Computed properties of LiBiHf2O6 (C2/m)

The starting structure is that of NaBiTi2O6 (C2/m), with Ti replaced by Hf and Na replaced by Li.

VASP relaxed the cell in PBE, with PBE PAW potentials (Li_sv, O, Hf_pv, Bi_d), a 520 eV cutoff, Gaussian smearing of 0.02 eV. That geometry also served for the hybrid HSE06@PBE (GPAW). A copy was also relaxed with the machine-learned potential MACE-MPA-0+D3(BJ).

Computing times, on virtual CPUs of a shared server
Method | k-points | One run
PBE (VASP) | 6×6×6 | not given
SCAN (VASP) | 6×6×6 | not given
HSE06@PBE (GPAW) | 3×3×3 | 3 min on 4 CPUs
MACE-MPA-0+D3(BJ) | n/a | under 1 s on 1 CPU
One run is the wall time to compute the 10-atom cell from scratch, at fixed geometry with those k-points, plus any analysis of its bands, orbitals and charges, which differs between methods.

The HSE06@PBE k-mesh misses a band edge, which was reached by a step of 0.21 eV along the PBE bands. Spin-orbit coupling is left out of the properties listed below, though the crystal holds Bi.

Property | Method and value
Band gap (eV) | PBE gives 3.25, HSE06@PBE gives 4.31
Formation energy (eV/atom) | PBE gives −2.594, MACE-MPA-0+D3(BJ) gives −2.748
Volume per atom (Å³) | PBE gives 15.43, MACE-MPA-0+D3(BJ) gives 15.26
Bulk modulus (GPa) | MACE-MPA-0+D3(BJ) gives 33
Harmonic-mean electron mass (m_e) | PBE gives 1.570

In PBE the gap is direct; the valence edge is mainly O p.

At 0 K, MACE-MPA-0+D3(BJ) finds it unstable, with imaginary vibration at the zone centre (down to 36i cm⁻¹).

data_LiBiHf2O6
_symmetry_space_group_name_H-M 'C2/m'
_symmetry_Int_Tables_number 12
_cell_length_a 10.657
_cell_length_b 5.71
_cell_length_c 5.442
_cell_angle_alpha 90
_cell_angle_beta 111.21
_cell_angle_gamma 90
loop_
_atom_site_label
_atom_site_fract_x
_atom_site_fract_y
_atom_site_fract_z
Li1 0 0.5 0.5
O1 0.7986 0 0.0602
O2 0.116 0.2545 0.376
Hf1 0.2376 0 0.6246
Bi1 0 0 0